Relaxed structures: In2Si2O7

In In2Si2O7, one In atom in 8 was replaced by Ga or Hg. All runs used one cell of 44 atoms, in which the atoms and the lattice relaxed.

Ga substituting for In in In2Si2O7 (Fd-3m), 1 in 8, relaxed in r2SCAN (VASP):
44
Lattice="-4.7339 0.0315 4.7208 -4.6951 0.0176 -4.6819 0.0491 -9.4133 -0.014" pbc="T T T"
Si -3.487 -8.221 -3.529
In -5.782 -5.78 -3.481
O -4.687 -9.362 -2.864
O -4.144 -7.03 -2.361
O -2.422 -2.489 -2.428
O -2.334 -8.922 -2.344
O -5.288 -2.263 -2.289
O -4.679 -4.684 -1.823
In -5.858 -8.211 -1.176
Si -1.149 -8.229 -1.183
Si -3.485 -5.845 -1.196
Si -5.838 -3.498 -1.207
In -3.614 -1.237 -1.247
In -1.12 -3.429 -1.064
O -2.286 -7.001 -0.546
O -7.13 -2.394 -0.421
O -1.827 -9.359 0.013
O -4.643 -6.542 0.006
O -6.486 -4.708 -0.012
O -2.787 -4.661 -0.026
O -4.72 -2.86 0.018
O -0.072 -1.784 -0.022
O -7.607 0.02 0.048
O -4.73 -0.014 -0.003
O -9.223 -4.535 0.126
O -7.013 -7.051 0.509
O -2.401 -2.297 0.51
Ga -7.787 -3.716 1.041
In -3.457 -8.243 1.131
Si -5.829 -5.898 1.17
Si -3.534 -3.5 1.184
Si -1.205 -1.151 1.184
In -5.937 -1.138 1.225
O -4.676 -4.707 1.85
O -2.323 -7.012 2.324
O -7.068 -5.158 2.286
O -2.345 -4.164 2.341
O -5.21 -7.039 2.35
O -4.238 -2.336 2.376
O -2.4 -0.484 2.384
O -4.709 -9.378 2.853
In -3.582 -5.877 3.486
Si -3.595 -1.151 3.569
O -4.679 -7.51 4.688

Ga substituting for In in In2Si2O7 (Fd-3m), 1 in 8, relaxed in PBEsol (VASP):
44
Lattice="-4.7381 0.0296 4.7252 -4.7031 0.0159 -4.6903 0.0455 -9.4267 -0.0136" pbc="T T T"
Si -3.495 -8.234 -3.535
In -5.794 -5.79 -3.487
O -4.697 -9.377 -2.865
O -4.158 -7.042 -2.365
O -2.429 -2.495 -2.434
O -2.34 -8.941 -2.347
O -5.291 -2.267 -2.295
O -4.685 -4.689 -1.834
In -3.622 -1.241 -1.251
In -5.87 -8.225 -1.178
Si -1.154 -8.242 -1.185
Si -3.492 -5.855 -1.199
Si -5.851 -3.502 -1.208
In -1.123 -3.43 -1.066
O -2.291 -7.012 -0.543
O -7.139 -2.4 -0.425
O -1.836 -9.373 0.014
O -4.65 -6.555 0.004
O -6.5 -4.715 -0.014
O -2.788 -4.667 -0.027
O -4.727 -2.86 0.016
O -0.069 -1.792 -0.021
O -7.61 0.017 0.045
O -4.736 -0.015 -0.004
O -9.239 -4.545 0.121
O -7.024 -7.064 0.502
O -2.404 -2.301 0.504
Ga -7.81 -3.726 1.045
In -3.464 -8.255 1.13
Si -5.84 -5.907 1.17
Si -3.539 -3.508 1.183
Si -1.207 -1.152 1.185
In -5.944 -1.142 1.225
O -4.683 -4.715 1.855
O -2.327 -7.023 2.327
O -7.078 -5.168 2.288
O -2.348 -4.176 2.342
O -5.214 -7.053 2.351
O -4.247 -2.342 2.376
O -2.402 -0.482 2.385
O -4.716 -9.394 2.852
In -3.591 -5.888 3.489
Si -3.596 -1.156 3.571
O -4.686 -7.519 4.692

Hg substituting for In in In2Si2O7 (Fd-3m), 1 in 8, spin-polarized, relaxed in r2SCAN (VASP):
{"group": "P2/m", "cell": {"a": 6.676, "b": 6.718, "c": 9.482, "beta": 90.75}, "sites": [["Hg", "1c", 0, 0, 0.5], ["In", "1b", 0, 0.5, 0], ["In", "1e", 0.5, 0.5, 0], ["In", "1g", 0.5, 0, 0.5], ["In", "4o", 0.2471, 0.2501, 0.7503], ["O", "2m", 0.2489, 0, 0.9314], ["O", "2m", 0.261, 0, 0.3147], ["O", "2m", 0.2644, 0, 0.6322], ["O", "2n", 0.2478, 0.5, 0.8741], ["O", "2n", 0.2496, 0.5, 0.5703], ["O", "2n", 0.2529, 0.5, 0.1751], ["O", "4o", 0.0544, 0.3128, 0.3697], ["O", "4o", 0.0556, 0.1957, 0.1246], ["O", "4o", 0.4443, 0.3066, 0.375], ["O", "4o", 0.4491, 0.1969, 0.1245], ["Si", "1a", 0, 0, 0], ["Si", "1d", 0.5, 0, 0], ["Si", "1f", 0, 0.5, 0.5], ["Si", "1h", 0.5, 0.5, 0.5], ["Si", "4o", 0.2534, 0.2508, 0.2479]]}

Hg substituting for In in In2Si2O7 (Fd-3m), 1 in 8, spin-polarized, relaxed in PBEsol (VASP):
{"group": "P2/m", "cell": {"a": 6.682, "b": 6.727, "c": 9.489, "beta": 90.73}, "sites": [["Hg", "1c", 0, 0, 0.5], ["In", "1b", 0, 0.5, 0], ["In", "1e", 0.5, 0.5, 0], ["In", "1g", 0.5, 0, 0.5], ["In", "4o", 0.2465, 0.2503, 0.7501], ["O", "2m", 0.2489, 0, 0.9308], ["O", "2m", 0.2613, 0, 0.3152], ["O", "2m", 0.2636, 0, 0.6317], ["O", "2n", 0.2478, 0.5, 0.874], ["O", "2n", 0.2498, 0.5, 0.5707], ["O", "2n", 0.2529, 0.5, 0.1746], ["O", "4o", 0.0538, 0.312, 0.3696], ["O", "4o", 0.0551, 0.196, 0.1245], ["O", "4o", 0.445, 0.3062, 0.375], ["O", "4o", 0.4495, 0.1973, 0.1246], ["Si", "1a", 0, 0, 0], ["Si", "1d", 0.5, 0, 0], ["Si", "1f", 0, 0.5, 0.5], ["Si", "1h", 0.5, 0.5, 0.5], ["Si", "4o", 0.253, 0.2508, 0.2482]]}
